W2CrN3 (P-6m2)

W2CrN3 was built from W2MoN3 (P-6m2; itself made from WN by substitution) by replacing Mo by Cr.

Structure relaxed by PBE in the program VASP. Also run on that structure: r2SCAN (VASP). Relaxed separately: the machine-learned potential SevenNet-l3i5.

Computing times, on virtual CPUs of a shared server
Method | k-points | One run
PBE (VASP) | 15×15×4 | 4.5 min on 1 CPU
r2SCAN (VASP) | 15×15×4 | 13 min on 1 CPU
SevenNet-l3i5 | n/a | under 1 s on 1 CPU
One run is the wall time to compute the 6-atom cell from scratch, at fixed geometry with those k-points, plus any analysis of its bands, orbitals and charges, which differs between methods.

The plasma energy is the unscreened one, from the bands' slopes on the Fermi surface, which was sampled on a fine grid of its own, and not on the k-mesh. It is not the plasmon's energy, which is shifted by transitions between bands. Among metals that have been measured, Drude fits to optical data mostly come within 10% of such values for simple and noble metals. They are up to about 40% lower for transition metals and their compounds, and lower still for strongly correlated ones. The mean over directions is a root mean square. Spin-orbit coupling can matter with W: in tests on metals with 5d elements, it lowered the plasma energy by 5% typically and 17% at most. Bulk W2CrN3 was computed with parallel spins. At its relaxed geometry under PBE, the lower of two antiparallel starts ends about 135 meV per magnetic atom lower, so the moment, gap and stability given are not the ground state's.

The crystal is hexagonal, P-6m2 (No. 187), with a = 2.861 Å, c = 8.367 Å. Its sites are N 1e (2/3, 1/3, 0), 2i (2/3, 1/3, 0.333); Cr 1b (0, 0, 1/2); W 2g (0, 0, 0.173).

At 0 K, SevenNet-l3i5 finds it unstable, with imaginary vibration at the zone centre (down to 56i cm⁻¹).

Property | Method and value
Formation energy (eV/atom) | PBE gives −0.239, SevenNet-l3i5 gives −0.308
Spin moment per atom (μB) | PBE gives 0.33, r2SCAN gives 0.43
Volume per atom (Å³) | PBE gives 9.88, SevenNet-l3i5 gives 9.78
Drude plasma energy (mean over directions), in eV | PBE gives 3.91

It has no band gap in PBE, and the states at the Fermi level are mainly Cr d and W d.